Relaxed structures: Ga4PAs2Sb

A uniaxial stress strained Ga4PAs2Sb along [110]. Positive strain is tensile. The atoms and the rest of the lattice relaxed, so that the only stress is the imposed one.

Ga4PAs2Sb (I-4), relaxed in LC-ωPBE:
{"group": "I-4", "cell": {"a": 5.633, "c": 11.262}, "sites": [["As", "2b", 0, 0, 0.5], ["As", "2d", 0, 0.5, 0.75], ["Ga", "8g", 0.2324, 0.7555, 0.3687], ["P", "2c", 0, 0.5, 0.25], ["Sb", "2a", 0, 0, 0]]}

Ga4PAs2Sb (I-4), -1% uniaxial strain along [110], relaxed in HSE06:
{"group": "C2", "cell": {"a": 8.04, "b": 11.519, "c": 5.714, "beta": 134.7}, "sites": [["As", "2a", 0, 0.5003, 0], ["As", "2b", 0, 0.7504, 0.5], ["Ga", "4c", 0.2319, 0.3683, 0.9868], ["Ga", "4c", 0.2449, 0.631, 0.4767], ["P", "2b", 0, 0.2502, 0.5], ["Sb", "2a", 0, 0.0005, 0]]}

Ga4PAs2Sb (I-4), -1% uniaxial strain along [110], relaxed in PBEsol:
{"group": "C2", "cell": {"a": 8.004, "b": 11.469, "c": 5.689, "beta": 134.7}, "sites": [["As", "2a", 0, 0.5003, 0], ["As", "2b", 0, 0.7504, 0.5], ["Ga", "4c", 0.2313, 0.3681, 0.9862], ["Ga", "4c", 0.2448, 0.6312, 0.4761], ["P", "2b", 0, 0.2503, 0.5], ["Sb", "2a", 0, 0.0005, 0]]}

Ga4PAs2Sb (I-4), -1% uniaxial strain along [110], relaxed in r2SCAN:
{"group": "C2", "cell": {"a": 8.022, "b": 11.495, "c": 5.702, "beta": 134.71}, "sites": [["As", "2a", 0, 0.5003, 0], ["As", "2b", 0, 0.7504, 0.5], ["Ga", "4c", 0.2316, 0.3683, 0.9867], ["Ga", "4c", 0.2446, 0.6311, 0.4763], ["P", "2b", 0, 0.2502, 0.5], ["Sb", "2a", 0, 0.0005, 0]]}

Ga4PAs2Sb (I-4), -1% uniaxial strain along [110], relaxed in LC-ωPBE:
{"group": "C2", "cell": {"a": 7.886, "b": 11.31, "c": 5.605, "beta": 134.7}, "sites": [["As", "2a", 0, 0.5003, 0], ["As", "2b", 0, 0.7504, 0.5], ["Ga", "4c", 0.2323, 0.3683, 0.9878], ["Ga", "4c", 0.2444, 0.6309, 0.4767], ["P", "2b", 0, 0.2503, 0.5], ["Sb", "2a", 0, 0.0005, 0]]}

Ga4PAs2Sb (I-4), -2% uniaxial strain along [110], relaxed in HSE06:
{"group": "C2", "cell": {"a": 7.959, "b": 11.566, "c": 5.687, "beta": 134.4}, "sites": [["As", "2a", 0, 0.5006, 0], ["As", "2b", 0, 0.7508, 0.5], ["Ga", "4c", 0.2318, 0.3679, 0.9866], ["Ga", "4c", 0.2447, 0.6307, 0.4765], ["P", "2b", 0, 0.2505, 0.5], ["Sb", "2a", 0, 0.001, 0]]}

Ga4PAs2Sb (I-4), -2% uniaxial strain along [110], relaxed in PBEsol:
{"group": "C2", "cell": {"a": 7.923, "b": 11.519, "c": 5.661, "beta": 134.4}, "sites": [["As", "2a", 0, 0.5006, 0], ["As", "2b", 0, 0.7508, 0.5], ["Ga", "4c", 0.2313, 0.3677, 0.986], ["Ga", "4c", 0.2446, 0.6308, 0.4758], ["P", "2b", 0, 0.2505, 0.5], ["Sb", "2a", 0, 0.001, 0]]}

Ga4PAs2Sb (I-4), -2% uniaxial strain along [110], relaxed in r2SCAN:
{"group": "C2", "cell": {"a": 7.941, "b": 11.542, "c": 5.674, "beta": 134.41}, "sites": [["As", "2a", 0, 0.5006, 0], ["As", "2b", 0, 0.7507, 0.5], ["Ga", "4c", 0.2316, 0.3679, 0.9865], ["Ga", "4c", 0.2445, 0.6307, 0.476], ["P", "2b", 0, 0.2505, 0.5], ["Sb", "2a", 0, 0.001, 0]]}

Ga4PAs2Sb (I-4), -2% uniaxial strain along [110], relaxed in LC-ωPBE:
{"group": "C2", "cell": {"a": 7.806, "b": 11.358, "c": 5.578, "beta": 134.4}, "sites": [["As", "2a", 0, 0.5006, 0], ["As", "2b", 0, 0.7508, 0.5], ["Ga", "4c", 0.2323, 0.3679, 0.9876], ["Ga", "4c", 0.2442, 0.6306, 0.4765], ["P", "2b", 0, 0.2506, 0.5], ["Sb", "2a", 0, 0.001, 0]]}

Ga4PAs2Sb (I-4), -3% uniaxial strain along [110], relaxed in HSE06:
{"group": "C2", "cell": {"a": 7.877, "b": 11.613, "c": 5.659, "beta": 134.1}, "sites": [["As", "2a", 0, 0.5009, 0], ["As", "2b", 0, 0.7512, 0.5], ["Ga", "4c", 0.2318, 0.3676, 0.9864], ["Ga", "4c", 0.2446, 0.6303, 0.4763], ["P", "2b", 0, 0.2508, 0.5], ["Sb", "2a", 0, 0.0015, 0]]}

Ga4PAs2Sb (I-4), -3% uniaxial strain along [110], relaxed in PBEsol:
{"group": "C2", "cell": {"a": 7.842, "b": 11.568, "c": 5.634, "beta": 134.1}, "sites": [["As", "2a", 0, 0.5009, 0], ["As", "2b", 0, 0.7512, 0.5], ["Ga", "4c", 0.2312, 0.3673, 0.9859], ["Ga", "4c", 0.2444, 0.6304, 0.4756], ["P", "2b", 0, 0.2508, 0.5], ["Sb", "2a", 0, 0.0016, 0]]}

Ga4PAs2Sb (I-4), -3% uniaxial strain along [110], relaxed in r2SCAN:
{"group": "C2", "cell": {"a": 7.86, "b": 11.589, "c": 5.646, "beta": 134.1}, "sites": [["As", "2a", 0, 0.5008, 0], ["As", "2b", 0, 0.7511, 0.5], ["Ga", "4c", 0.2315, 0.3675, 0.9864], ["Ga", "4c", 0.2443, 0.6304, 0.4758], ["P", "2b", 0, 0.2507, 0.5], ["Sb", "2a", 0, 0.0015, 0]]}

Ga4PAs2Sb (I-4), -3% uniaxial strain along [110], relaxed in LC-ωPBE:
{"group": "C2", "cell": {"a": 7.726, "b": 11.405, "c": 5.551, "beta": 134.1}, "sites": [["As", "2a", 0, 0.5009, 0], ["As", "2b", 0, 0.7512, 0.5], ["Ga", "4c", 0.2322, 0.3675, 0.9875], ["Ga", "4c", 0.2441, 0.6302, 0.4763], ["P", "2b", 0, 0.2509, 0.5], ["Sb", "2a", 0, 0.0015, 0]]}

Ga4PAs2Sb (I-4), -3% uniaxial strain along [110], other dimensions held, relaxed in HSE06:
{"group": "C2", "cell": {"a": 7.877, "b": 11.472, "c": 5.657, "beta": 134.13}, "sites": [["As", "2a", 0, 0.4991, 0], ["As", "2b", 0, 0.7488, 0.5], ["Ga", "4c", 0.2317, 0.3696, 0.4761], ["Ga", "4c", 0.2452, 0.6326, 0.0135], ["P", "2b", 0, 0.2492, 0.5], ["Sb", "2a", 0, 0.9985, 0]]}

Ga4PAs2Sb (I-4), -3% uniaxial strain along [110], other dimensions held, relaxed in PBEsol:
{"group": "C2", "cell": {"a": 7.842, "b": 11.419, "c": 5.632, "beta": 134.13}, "sites": [["As", "2a", 0, 0.4991, 0], ["As", "2b", 0, 0.7487, 0.5], ["Ga", "4c", 0.2311, 0.3695, 0.4754], ["Ga", "4c", 0.2452, 0.6328, 0.0141], ["P", "2b", 0, 0.2492, 0.5], ["Sb", "2a", 0, 0.9984, 0]]}

Ga4PAs2Sb (I-4), -3% uniaxial strain along [110], other dimensions held, relaxed in r2SCAN:
{"group": "C2", "cell": {"a": 7.86, "b": 11.448, "c": 5.644, "beta": 134.13}, "sites": [["As", "2a", 0, 0.4991, 0], ["As", "2b", 0, 0.7488, 0.5], ["Ga", "4c", 0.2314, 0.3696, 0.4756], ["Ga", "4c", 0.245, 0.6326, 0.0136], ["P", "2b", 0, 0.2492, 0.5], ["Sb", "2a", 0, 0.9985, 0]]}

Ga4PAs2Sb (I-4), -3% uniaxial strain along [110], other dimensions held, relaxed in LC-ωPBE:
{"group": "C2", "cell": {"a": 7.726, "b": 11.263, "c": 5.549, "beta": 134.13}, "sites": [["As", "2a", 0, 0.499, 0], ["As", "2b", 0, 0.7488, 0.5], ["Ga", "4c", 0.2321, 0.3697, 0.4761], ["Ga", "4c", 0.2446, 0.6326, 0.0125], ["P", "2b", 0, 0.2491, 0.5], ["Sb", "2a", 0, 0.9985, 0]]}
